Relaxed structures: ScRhPtIn

In ScRhPtIn, every Sc atom was replaced by Ti, Zr or Hf. Each began in the structure of ScRhPtIn, and the atoms and the lattice relaxed within its symmetry.

ScRhPtIn (I-4m2), relaxed in LDA (VASP):
{"group": "I-4m2", "cell": {"a": 4.23, "c": 7.209}, "sites": [["In", "2b", 0, 0, 0.5], ["Pt", "2c", 0, 0.5, 0.25], ["Rh", "2d", 0, 0.5, 0.75], ["Sc", "2a", 0, 0, 0]]}

ScRhPtIn (I-4m2), relaxed in r2SCAN+SOC (our DFT code):
{"group": "I-4m2", "cell": {"a": 4.305, "c": 7.251}, "sites": [["In", "2b", 0, 0, 0.5], ["Pt", "2c", 0, 0.5, 0.25], ["Rh", "2d", 0, 0.5, 0.75], ["Sc", "2a", 0, 0, 0]]}

TiRhPtIn (I-4m2), relaxed in PBEsol (our DFT code):
{"group": "I-4m2", "cell": {"a": 4.075, "c": 7.502}, "sites": [["In", "2b", 0, 0, 0.5], ["Pt", "2c", 0, 0.5, 0.25], ["Rh", "2d", 0, 0.5, 0.75], ["Ti", "2a", 0, 0, 0]]}

TiRhPtIn (I-4m2), relaxed in LDA (VASP):
{"group": "I-4m2", "cell": {"a": 4.041, "c": 7.471}, "sites": [["In", "2b", 0, 0, 0.5], ["Pt", "2c", 0, 0.5, 0.25], ["Rh", "2d", 0, 0.5, 0.75], ["Ti", "2a", 0, 0, 0]]}

TiRhPtIn (I-4m2), relaxed in r2SCAN+SOC (our DFT code):
{"group": "I-4m2", "cell": {"a": 4.112, "c": 7.492}, "sites": [["In", "2b", 0, 0, 0.5], ["Pt", "2c", 0, 0.5, 0.25], ["Rh", "2d", 0, 0.5, 0.75], ["Ti", "2a", 0, 0, 0]]}

ZrRhPtIn (I-4m2), relaxed in PBEsol (our DFT code):
{"group": "I-4m2", "cell": {"a": 4.209, "c": 7.645}, "sites": [["In", "2b", 0, 0, 0.5], ["Pt", "2c", 0, 0.5, 0.25], ["Rh", "2d", 0, 0.5, 0.75], ["Zr", "2a", 0, 0, 0]]}

ZrRhPtIn (I-4m2), relaxed in LDA (VASP):
{"group": "I-4m2", "cell": {"a": 4.175, "c": 7.621}, "sites": [["In", "2b", 0, 0, 0.5], ["Pt", "2c", 0, 0.5, 0.25], ["Rh", "2d", 0, 0.5, 0.75], ["Zr", "2a", 0, 0, 0]]}

ZrRhPtIn (I-4m2), relaxed in r2SCAN+SOC (our DFT code):
{"group": "I-4m2", "cell": {"a": 4.251, "c": 7.639}, "sites": [["In", "2b", 0, 0, 0.5], ["Pt", "2c", 0, 0.5, 0.25], ["Rh", "2d", 0, 0.5, 0.75], ["Zr", "2a", 0, 0, 0]]}

HfRhPtIn (I-4m2), relaxed in LDA (VASP):
{"group": "I-4m2", "cell": {"a": 4.158, "c": 7.566}, "sites": [["Hf", "2a", 0, 0, 0], ["In", "2b", 0, 0, 0.5], ["Pt", "2c", 0, 0.5, 0.25], ["Rh", "2d", 0, 0.5, 0.75]]}

HfRhPtIn (I-4m2), relaxed in r2SCAN+SOC (our DFT code):
{"group": "I-4m2", "cell": {"a": 4.231, "c": 7.594}, "sites": [["Hf", "2a", 0, 0, 0], ["In", "2b", 0, 0, 0.5], ["Pt", "2c", 0, 0.5, 0.25], ["Rh", "2d", 0, 0.5, 0.75]]}

TiRhPtIn (I-4m2), held on the lattice of ScRhPtIn, relaxed in r2SCAN (our DFT code):
{"group": "I-4m2", "cell": {"a": 4.308, "c": 7.249}, "sites": [["In", "2b", 0, 0, 0.5], ["Pt", "2c", 0, 0.5, 0.25], ["Rh", "2d", 0, 0.5, 0.75], ["Ti", "2a", 0, 0, 0]]}

TiRhPtIn (I-4m2), held on the lattice of ScRhPtIn, relaxed in PBEsol (our DFT code):
{"group": "I-4m2", "cell": {"a": 4.267, "c": 7.245}, "sites": [["In", "2b", 0, 0, 0.5], ["Pt", "2c", 0, 0.5, 0.25], ["Rh", "2d", 0, 0.5, 0.75], ["Ti", "2a", 0, 0, 0]]}

TiRhPtIn (I-4m2), held on the lattice of ScRhPtIn, relaxed in LDA (VASP):
{"group": "I-4m2", "cell": {"a": 4.23, "c": 7.209}, "sites": [["In", "2b", 0, 0, 0.5], ["Pt", "2c", 0, 0.5, 0.25], ["Rh", "2d", 0, 0.5, 0.75], ["Ti", "2a", 0, 0, 0]]}

TiRhPtIn (I-4m2), held on the lattice of ScRhPtIn, relaxed in r2SCAN+SOC (our DFT code):
{"group": "I-4m2", "cell": {"a": 4.305, "c": 7.251}, "sites": [["In", "2b", 0, 0, 0.5], ["Pt", "2c", 0, 0.5, 0.25], ["Rh", "2d", 0, 0.5, 0.75], ["Ti", "2a", 0, 0, 0]]}
